Crystal record: Ca2Mg3Ga (R-3m)

The starting structure is a calculated one from the Alexandria database (agm005843338).

r2SCAN: meta-GGA DFT (our DFT code), gave the structure
PBEsol: plane-wave DFT (our DFT code), relaxed for itself
PET-OMat-S: machine-learned potential, relaxed for itself
HSE06: hybrid DFT (our DFT code), relaxed for itself

Computing times, on virtual CPUs of a shared AMD EPYC server
Method | k-points | One run
r2SCAN (our DFT code) | 8×8×8 | 50 s on 1 CPU
r2SCAN (VASP) | 8×8×8 | not given
PBEsol (our DFT code) | 8×8×8 | 30 s on 1 CPU
r2SCAN+SOC (our DFT code) | 8×8×8 | 63 s on 2 CPUs
OFR2 (VASP) | 8×8×8 | not given
HSE03+SOC (our DFT code) | 8×8×8 | 3.3 min on 16 CPUs
HSE06 (our DFT code) | 8×8×8 | 42 s on 8 CPUs
PET-OMat-S | n/a | under 1 s on 1 CPU
One run is the wall time to compute the 6-atom cell from scratch, at fixed geometry with those k-points, plus any analysis of its bands, orbitals and charges, which differs between methods.

HSE06 tends to make a metal's bands too wide and its moments too large, so a GGA is often nearer to measurement. The density of states is a broadened average over interpolated bands, and can be 20% or more from the value at the Fermi level itself. The k-mesh alone can make changes of about 3% in the density of states, so its trend here is hardly resolved.

data_Ca2Mg3Ga
_symmetry_space_group_name_H-M 'R-3m'
_symmetry_Int_Tables_number 166
_cell_length_a 6.009
_cell_length_b 6.009
_cell_length_c 14.795
_cell_angle_alpha 90
_cell_angle_beta 90
_cell_angle_gamma 120
loop_
_atom_site_label
_atom_site_fract_x
_atom_site_fract_y
_atom_site_fract_z
Mg1 0 0.5 0.5
Ca1 0 0 0.3727
Ga1 0 0 0

Formation energy (eV/atom): r2SCAN gives −0.218, PBEsol gives −0.209, PET-OMat-S gives −0.183, HSE06 gives −0.196
Bulk modulus (GPa): PBEsol gives 35, PET-OMat-S gives 31, HSE06 gives 34
Density of states within 0.4 eV of E_F (states/eV per atom): r2SCAN gives 0.57, PBEsol gives 0.63, HSE06 gives 0.51
Shear modulus (GPa): PBEsol gives 23, PET-OMat-S gives 15, HSE06 gives 23

At 0 K, PBEsol finds no imaginary vibration at the zone centre.